Relaxed structures: PbHfO3

Biaxial strain was applied to PbHfO3 in the (0001) plane. Positive strain is tensile. Indices refer to the conventional cell of the ordered crystal (R3m). The atoms and the rest of the lattice relaxed, so that the only stress is the imposed one.

PbHfO3 (R3m), relaxed in HSE06 (VASP):
{"group": "R3m", "cell": {"a": 5.831, "c": 7.244}, "sites": [["Hf", "3a", 0, 0, 0.4506], ["O", "9b", 0.0152, 0.5076, 0.9213], ["Pb", "3a", 0, 0, 0.0024]]}

PbHfO3 (R3m), relaxed in LDA (SIESTA):
{"group": "R3m", "cell": {"a": 5.762, "c": 7.159}, "sites": [["Hf", "3a", 0, 0, 0.4515], ["O", "9b", 0.0146, 0.5073, 0.9253], ["Pb", "3a", 0, 0, 0.9896]]}

PbHfO3 (R3m), -0.75% biaxial strain in the (0001) plane, relaxed in HSE06 (VASP):
{"group": "R3m", "cell": {"a": 5.787, "c": 7.288}, "sites": [["Hf", "3a", 0, 0, 0.4499], ["O", "9b", 0.015, 0.5075, 0.9216], ["Pb", "3a", 0, 0, 0.0023]]}

PbHfO3 (R3m), -0.75% biaxial strain in the (0001) plane, relaxed in PBEsol (Quantum ESPRESSO):
{"group": "R3m", "cell": {"a": 5.768, "c": 7.27}, "sites": [["Hf", "3a", 0, 0, 0.4506], ["O", "9b", 0.0147, 0.5073, 0.9231], ["Pb", "3a", 0, 0, 0.9972]]}

PbHfO3 (R3m), -0.75% biaxial strain in the (0001) plane, relaxed in r2SCAN (VASP):
{"group": "R3m", "cell": {"a": 5.79, "c": 7.284}, "sites": [["Hf", "3a", 0, 0, 0.4501], ["O", "9b", 0.0145, 0.5073, 0.9227], ["Pb", "3a", 0, 0, 0.9989]]}

PbHfO3 (R3m), -0.75% biaxial strain in the (0001) plane, relaxed in WC (GPAW):
{"group": "R3m", "cell": {"a": 5.796, "c": 7.31}, "sites": [["Hf", "3a", 0, 0, 0.4502], ["O", "9b", 0.0164, 0.5082, 0.9215], ["Pb", "3a", 0, 0, 0.0021]]}

PbHfO3 (R3m), -0.75% biaxial strain in the (0001) plane, relaxed in LDA (SIESTA):
{"group": "R3m", "cell": {"a": 5.719, "c": 7.209}, "sites": [["Hf", "3a", 0, 0, 0.451], ["O", "9b", 0.0146, 0.5073, 0.9254], ["Pb", "3a", 0, 0, 0.9897]]}

PbHfO3 (R3m), -1.5% biaxial strain in the (0001) plane, relaxed in HSE06 (VASP):
{"group": "R3m", "cell": {"a": 5.744, "c": 7.334}, "sites": [["Hf", "3a", 0, 0, 0.4493], ["O", "9b", 0.0148, 0.5074, 0.9219], ["Pb", "3a", 0, 0, 0.0021]]}

PbHfO3 (R3m), -1.5% biaxial strain in the (0001) plane, relaxed in PBEsol (Quantum ESPRESSO):
{"group": "R3m", "cell": {"a": 5.725, "c": 7.32}, "sites": [["Hf", "3a", 0, 0, 0.4499], ["O", "9b", 0.0145, 0.5072, 0.9233], ["Pb", "3a", 0, 0, 0.9972]]}

PbHfO3 (R3m), -1.5% biaxial strain in the (0001) plane, relaxed in r2SCAN (VASP):
{"group": "R3m", "cell": {"a": 5.746, "c": 7.332}, "sites": [["Hf", "3a", 0, 0, 0.4495], ["O", "9b", 0.0143, 0.5071, 0.9229], ["Pb", "3a", 0, 0, 0.9987]]}

PbHfO3 (R3m), -1.5% biaxial strain in the (0001) plane, relaxed in WC (GPAW):
{"group": "R3m", "cell": {"a": 5.752, "c": 7.362}, "sites": [["Hf", "3a", 0, 0, 0.4495], ["O", "9b", 0.0162, 0.5081, 0.9218], ["Pb", "3a", 0, 0, 0.0021]]}

PbHfO3 (R3m), -1.5% biaxial strain in the (0001) plane, relaxed in LDA (SIESTA):
{"group": "R3m", "cell": {"a": 5.676, "c": 7.261}, "sites": [["Hf", "3a", 0, 0, 0.4504], ["O", "9b", 0.0144, 0.5072, 0.9256], ["Pb", "3a", 0, 0, 0.9898]]}

PbHfO3 (R3m), -2.25% biaxial strain in the (0001) plane, relaxed in HSE06 (VASP):
{"group": "R3m", "cell": {"a": 5.7, "c": 7.381}, "sites": [["Hf", "3a", 0, 0, 0.4486], ["O", "9b", 0.0145, 0.5073, 0.9222], ["Pb", "3a", 0, 0, 0.0019]]}

PbHfO3 (R3m), -2.25% biaxial strain in the (0001) plane, relaxed in PBEsol (Quantum ESPRESSO):
{"group": "R3m", "cell": {"a": 5.681, "c": 7.371}, "sites": [["Hf", "3a", 0, 0, 0.4493], ["O", "9b", 0.0143, 0.5071, 0.9235], ["Pb", "3a", 0, 0, 0.9971]]}

PbHfO3 (R3m), -2.25% biaxial strain in the (0001) plane, relaxed in r2SCAN (VASP):
{"group": "R3m", "cell": {"a": 5.703, "c": 7.38}, "sites": [["Hf", "3a", 0, 0, 0.4488], ["O", "9b", 0.014, 0.507, 0.9232], ["Pb", "3a", 0, 0, 0.9985]]}

PbHfO3 (R3m), -2.25% biaxial strain in the (0001) plane, relaxed in WC (GPAW):
{"group": "R3m", "cell": {"a": 5.708, "c": 7.415}, "sites": [["Hf", "3a", 0, 0, 0.4488], ["O", "9b", 0.0159, 0.5079, 0.922], ["Pb", "3a", 0, 0, 0.0021]]}

PbHfO3 (R3m), -2.25% biaxial strain in the (0001) plane, relaxed in LDA (SIESTA):
{"group": "R3m", "cell": {"a": 5.633, "c": 7.315}, "sites": [["Hf", "3a", 0, 0, 0.4497], ["O", "9b", 0.0141, 0.5071, 0.9258], ["Pb", "3a", 0, 0, 0.9899]]}

PbHfO3 (R3m), -2.25% biaxial strain in the (0001) plane, other dimensions held, relaxed in HSE06 (VASP):
{"group": "R3m", "cell": {"a": 5.7, "c": 7.244}, "sites": [["Hf", "3a", 0, 0, 0.4499], ["O", "9b", 0.0153, 0.5076, 0.9233], ["Pb", "3a", 0, 0, 0.9971]]}

PbHfO3 (R3m), -2.25% biaxial strain in the (0001) plane, other dimensions held, relaxed in PBEsol (Quantum ESPRESSO):
{"group": "R3m", "cell": {"a": 5.681, "c": 7.221}, "sites": [["Hf", "3a", 0, 0, 0.451], ["O", "9b", 0.0152, 0.5076, 0.9247], ["Pb", "3a", 0, 0, 0.992]]}

PbHfO3 (R3m), -2.25% biaxial strain in the (0001) plane, other dimensions held, relaxed in r2SCAN (VASP):
{"group": "R3m", "cell": {"a": 5.703, "c": 7.239}, "sites": [["Hf", "3a", 0, 0, 0.4502], ["O", "9b", 0.0148, 0.5074, 0.9243], ["Pb", "3a", 0, 0, 0.9937]]}

PbHfO3 (R3m), -2.25% biaxial strain in the (0001) plane, other dimensions held, relaxed in WC (GPAW):
{"group": "R3m", "cell": {"a": 5.708, "c": 7.26}, "sites": [["Hf", "3a", 0, 0, 0.4509], ["O", "9b", 0.0171, 0.5086, 0.923], ["Pb", "3a", 0, 0, 0.997]]}

PbHfO3 (R3m), -2.25% biaxial strain in the (0001) plane, other dimensions held, relaxed in LDA (SIESTA):
{"group": "R3m", "cell": {"a": 5.633, "c": 7.158}, "sites": [["Hf", "3a", 0, 0, 0.4516], ["O", "9b", 0.015, 0.5075, 0.927], ["Pb", "3a", 0, 0, 0.9843]]}
